Relaxed structures: TiAl2

In TiAl2, one Al atom in 16 (next to 8 Al and 4 Ti) was replaced by Nb or W. All runs used one cell of 24 atoms, in which the atoms and the lattice relaxed.

Nb substituting for Al (next to 8 Al and 4 Ti) in TiAl2 (I41/amd), 1 in 16, relaxed in r2SCAN:
24
Lattice="-3.9491 3.9995 0 -3.9495 -3.9999 0 1.9747 2 12.089" pbc="T T T"
Ti -3.949 0 1.868
Ti 0 0 1.866
Al -1.975 -2 2.085
Al -1.975 2 2.086
Al -5.923 0.046 3.998
Al -1.975 -0.047 3.998
Ti -3.954 -2 4.12
Ti -3.944 2 4.12
Al -1.975 2 6.045
Nb -1.975 -2 6.09
Al -3.949 0 6.061
Al 0 0 6.06
Ti -3.893 2 8.002
Ti -0.057 2 8.002
Al -1.974 -0.02 8.091
Al -1.975 4.02 8.091
Al -3.949 0 10.008
Al 0 0 10.005
Ti -1.975 -2 10.166
Ti -1.975 2 10.185
Al -1.972 -0.004 12.08
Al -3.951 2.004 12.069
Al 0.002 1.995 12.069
Al -1.977 4.003 12.08

Nb substituting for Al (next to 8 Al and 4 Ti) in TiAl2 (I41/amd), 1 in 16, relaxed in PBEsol:
24
Lattice="-3.9343 3.9822 0 -3.9347 -3.9826 0 1.9674 1.9913 12.0449" pbc="T T T"
Ti -3.935 0 1.865
Ti 0 0 1.863
Al -1.967 -1.991 2.081
Al -1.967 1.991 2.085
Al -5.901 0.046 3.983
Al -1.968 -0.046 3.983
Ti -3.936 -1.991 4.112
Ti -3.933 1.991 4.112
Al -3.935 0 6.041
Al 0 0 6.04
Al -1.967 1.991 6.02
Nb -1.967 -1.991 6.067
Ti -3.878 1.991 7.967
Ti -0.057 1.991 7.967
Al -1.967 -0.022 8.062
Al -1.967 4.004 8.062
Al -3.935 0 9.965
Al 0 0 9.962
Ti -1.967 -1.991 10.125
Ti -1.967 1.991 10.145
Al -1.966 -0.004 12.032
Al -3.936 1.995 12.029
Al 0.002 1.987 12.029
Al -1.968 3.986 12.032

Nb substituting for Al (next to 8 Al and 4 Ti) in TiAl2 (I41/amd), 1 in 16, relaxed in r2SCAN+rVV10:
24
Lattice="-3.9419 3.9935 0 -3.9423 -3.9939 0 1.9711 1.997 12.0689" pbc="T T T"
Ti -3.942 0 1.866
Ti 0 0 1.864
Al -1.971 -1.997 2.081
Al -1.971 1.997 2.081
Al -5.912 0.046 3.992
Al -1.972 -0.046 3.992
Ti -3.947 -1.997 4.113
Ti -3.937 1.997 4.113
Al 0 0 6.049
Al -1.971 1.997 6.035
Nb -1.971 -1.997 6.08
Al -3.942 0 6.051
Ti -3.885 1.997 7.989
Ti -0.057 1.997 7.989
Al -1.971 -0.02 8.078
Al -1.971 4.014 8.078
Al -3.942 0 9.992
Al 0 0 9.989
Ti -1.971 -1.997 10.147
Ti -1.971 1.997 10.167
Al -3.944 2.001 12.049
Al 0.002 1.992 12.049
Al -1.969 -0.004 12.06
Al -1.973 3.997 12.06

W substituting for Al (next to 8 Al and 4 Ti) in TiAl2 (I41/amd), 1 in 16, relaxed in r2SCAN:
24
Lattice="-3.9314 3.9931 0 -3.9313 -3.993 0 1.9657 1.9965 12.0249" pbc="T T T"
Ti -3.931 0 1.885
Ti 0 0 1.878
Al -1.966 -1.996 2.072
Al -1.966 1.997 2.091
Al -5.897 0.044 4.015
Al -1.966 -0.044 4.015
Ti -3.909 -1.996 4.137
Ti -3.953 1.997 4.137
Al -3.931 0 6.031
Al 0 0 6.029
Al -1.966 1.997 6.01
W -1.966 -1.996 6.053
Ti -3.896 1.996 7.919
Ti -0.036 1.997 7.919
Al -1.965 -0.019 8.007
Al -1.966 4.012 8.007
Al -3.931 0 9.935
Al 0 0 9.932
Ti -1.966 -1.996 10.1
Ti -1.966 1.997 10.123
Al -1.965 -0.002 12.017
Al -3.932 2 12.009
Al 0.001 1.993 12.009
Al -1.966 3.995 12.017

W substituting for Al (next to 8 Al and 4 Ti) in TiAl2 (I41/amd), 1 in 16, relaxed in PBEsol:
24
Lattice="-3.9172 3.9771 0 -3.9171 -3.977 0 1.9586 1.9885 11.9868" pbc="T T T"
Ti -3.917 0 1.881
Ti 0 0 1.874
Al -1.959 -1.989 2.069
Al -1.959 1.989 2.091
Al -5.875 0.043 3.997
Al -1.959 -0.042 3.997
Ti -3.892 -1.988 4.13
Ti -3.942 1.988 4.13
W -1.959 -1.989 6.032
Al -3.917 0 6.014
Al 0 0 6.012
Al -1.959 1.989 5.988
Ti -3.882 1.988 7.89
Ti -0.035 1.989 7.89
Al -1.958 -0.02 7.986
Al -1.959 3.997 7.986
Al -3.917 0 9.898
Al 0 0 9.896
Ti -1.959 -1.989 10.066
Ti -1.959 1.989 10.089
Al -1.959 -0.002 11.975
Al -3.918 1.992 11.974
Al 0 1.985 11.974
Al -1.958 3.979 11.975

W substituting for Al (next to 8 Al and 4 Ti) in TiAl2 (I41/amd), 1 in 16, relaxed in r2SCAN+rVV10:
24
Lattice="-3.9247 3.9865 0 -3.9246 -3.9864 0 1.9623 1.9932 12.0054" pbc="T T T"
Ti -3.925 0 1.883
Ti 0 0 1.876
Al -1.962 -1.993 2.069
Al -1.962 1.993 2.087
Al -5.887 0.043 4.008
Al -1.963 -0.043 4.008
Ti -3.903 -1.993 4.13
Ti -3.946 1.993 4.13
W -1.962 -1.993 6.044
Al -3.925 0 6.021
Al 0 0 6.019
Al -1.962 1.993 6.001
Ti -3.889 1.993 7.907
Ti -0.036 1.994 7.907
Al -1.962 -0.019 7.995
Al -1.963 4.005 7.995
Al -3.925 0 9.919
Al 0 0 9.916
Ti -1.962 -1.993 10.082
Ti -1.962 1.993 10.106
Al -1.962 -0.002 11.997
Al -3.925 1.997 11.989
Al 0.001 1.99 11.989
Al -1.963 3.989 11.997
